Tetragonal Ba4PbTeSe4 from first principles

Ba4PbTeSe4 was derived from Sr4PbSe5 (I4/m) by replacing 20% of the Se by Te in an ordered pattern, then replacing Sr by Ba.

Structure relaxed by r2SCAN in our DFT code. Also run on that structure: the hybrid HSE06 (our DFT code). Relaxed separately: PBEsol (our DFT code) and the machine-learned potential PET-OMAD-S.

Computing times, on virtual CPUs of a shared Intel Xeon server
Method | k-points | One run
r2SCAN (our DFT code) | 5×5×5 | 3.2 min on 1 CPU
PBEsol (our DFT code) | 5×5×5 | 2.4 min on 1 CPU
MS0 (VASP) | 5×5×5 | not given
r2SCAN+rVV10 (our DFT code) | 5×5×5 | 1.9 min on 4 CPUs
HSE06 (our DFT code) | 3×3×3 | 2.8 min on 2 CPUs
PET-OMAD-S | n/a | under 1 s on 1 CPU
One run is the wall time to compute the 10-atom cell from scratch, at fixed geometry with those k-points, plus any analysis of its bands, orbitals and charges, which differs between methods.

Spin-orbit coupling is left out of the properties listed below, though the crystal holds Pb and Te.

{"space_group": "I4/m (No. 87)", "abc_angstrom": [10.525, 10.525, 6.609], "angles": [90, 90, 90], "sites": [["Te", "2b", 0, 0, 0.5], ["Se", "8h", 0.2937, 0.0998, 0], ["Ba", "8h", 0.1925, 0.394, 0], ["Pb", "2a", 0, 0, 0]]}

Ba has 5 Se at 3.25 to 3.43 and 1 Te at 3.42 Å.

Property | r2SCAN | HSE06 | PBEsol | PET-OMAD-S
Band gap (eV) | 2.20 | 2.40 | 1.70 | n/a
Formation energy (eV/atom) | −1.979 | n/a | −1.699 | −1.667
Volume per atom (Å³) | 36.61 | n/a | 34.98 | 35.23
Bulk modulus (GPa) | n/a | n/a | 40 | 38
Harmonic-mean hole mass (m_e) | n/a | n/a | 0.25 | n/a
Mean electronic permittivity | 6.35 | n/a | 7.39 | n/a
Shear modulus (GPa) | n/a | n/a | 21 | 20
Debye temperature from elasticity (K) | n/a | n/a | 196 | 188
Highest TO phonon at Γ (cm⁻¹) | 134 | n/a | 133 | 131

In r2SCAN the valence edge is mainly Te p.

At 0 K, r2SCAN finds a vibration that is very soft or unstable, though PBEsol finds no imaginary vibration at the zone centre.